Tetragonal Sb2InSn from first principles

Sb2InSn was derived from Ag2InSn (P21/m; itself made from Ag3Sn by substitution) by replacing Ag by Sb.

How was it computed?
We optimised the atoms and lattice with plane-wave r2SCAN in our DFT code, keeping the symmetry. For comparison we relaxed it with the hybrid HSE06 (our DFT code), PBEsol (VASP) and PBEsol+D3(BJ)-ATM+SOC (our DFT code).

Computing times, on virtual CPUs of a shared AMD EPYC server
Method | k-points | One run
r2SCAN (our DFT code) | 8×8×6 | 32 s on 1 CPU
r2SCAN (VASP) | 8×8×6 | not given
PBEsol (VASP) | 8×8×6 | not given
PBEsol+D3(BJ)-ATM+SOC (our DFT code) | 8×8×6 | 33 s on 1 CPU
r2SCAN+D3(BJ) (our DFT code) | 8×8×6 | 18 s on 1 CPU
r2SCAN-L (VASP) | 8×8×6 | not given
HISS (our DFT code) | 7×7×5 | 43 s on 2 CPUs
HSE06 (our DFT code) | 7×7×5 | 45 s on 2 CPUs
One run is the wall time to compute the 4-atom cell from scratch, at fixed geometry with those k-points, plus any analysis of its bands, orbitals and charges, which differs between methods.

The Fermi velocity is from interpolated bands, which at times puts it 10 to 20% too low. HSE06 tends to make a metal's bands too wide and its moments too large, so a GGA is often nearer to measurement. The density of states is a broadened average over interpolated bands, and can be 20% or more from the value at the Fermi level itself. A review of the runs doubts the density of states and mean Fermi velocity from HSE06 (our DFT code) and HISS (our DFT code), as the k-mesh, or the interpolation on it, may be too coarse.

Where are the atoms?
The crystal is tetragonal (P4/mmm). Its primitive cell in fractional coordinates:
a, b, c = 4.314, 4.314, 6.127 Å; α, β, γ = 90°, 90°, 90°
Sb 0 0.5 0.5
Sb 0.5 0 0
In 0.5 0 0.5
Sn 0 0.5 0

What is known of its stability?
At 0 K, PBEsol finds no imaginary vibration at the zone centre.

What does the calculation predict?
Property | r2SCAN | HSE06 | PBEsol | PBEsol+D3(BJ)-ATM+SOC
Formation energy (eV/atom) | −0.017 | 0.019 | −0.019 | −0.041
Volume per atom (Å³) | 28.51 | 28.34 | 27.82 | 26.80
Bulk modulus (GPa) | n/a | 57 | 59 | n/a
Density of states at E_F (states/eV per atom) | 0.51 | 0.47 | 0.53 | 0.50
Shear modulus (GPa) | n/a | 23 | 24 | n/a
Debye temperature from elasticity (K) | n/a | 196 | 201 | n/a
Highest phonon at Γ (cm⁻¹) | n/a | 123 | 129 | n/a
Mean Fermi velocity (10⁵ m/s) | 8.4 | 8.9 | 8.3 | 8.3

It has no band gap in r2SCAN. It has none in HISS or HSE06 either. With 11×11×8 k-points in place of 8×8×6, r2SCAN gives a mean Fermi velocity of 9.3 × 10⁵ m/s.